Relaxed structures: Fe

In pure Fe, one Fe atom in 32 was replaced by Mn or Ag. All runs used one cell of 32 atoms, in which the atoms and the lattice relaxed.

Mn substituting for Fe in Fe (Im-3m), 1 in 32, spin-polarized, relaxed in r2SCAN (VASP):
{"group": "Fm-3m", "cell": {"a": 11.487}, "sites": [["Fe", "4b", 0, 0, 0.5], ["Fe", "8c", 0.25, 0.25, 0.25], ["Fe", "24d", 0, 0.25, 0.25], ["Fe", "24e", 0, 0, 0.2484], ["Fe", "32f", 0.1247, 0.1247, 0.3753], ["Fe", "32f", 0.1269, 0.1269, 0.1269], ["Mn", "4a", 0, 0, 0]]}

Ag substituting for Fe in Fe (Im-3m), 1 in 32, spin-polarized, relaxed in r2SCAN (VASP):
{"group": "Fm-3m", "cell": {"a": 11.51}, "sites": [["Ag", "4a", 0, 0, 0], ["Fe", "4b", 0, 0, 0.5], ["Fe", "8c", 0.25, 0.25, 0.25], ["Fe", "24d", 0, 0.25, 0.25], ["Fe", "24e", 0, 0, 0.2517], ["Fe", "32f", 0.1246, 0.1246, 0.3754], ["Fe", "32f", 0.1293, 0.1293, 0.1293]]}

Ag substituting for Fe in Fe (Im-3m), 1 in 32, spin-polarized, relaxed in PBEsol (VASP):
{"group": "Fm-3m", "cell": {"a": 11.218}, "sites": [["Ag", "4a", 0, 0, 0], ["Fe", "4b", 0, 0, 0.5], ["Fe", "8c", 0.25, 0.25, 0.25], ["Fe", "24d", 0, 0.25, 0.25], ["Fe", "24e", 0, 0, 0.2496], ["Fe", "32f", 0.1246, 0.1246, 0.3754], ["Fe", "32f", 0.1294, 0.1294, 0.1294]]}
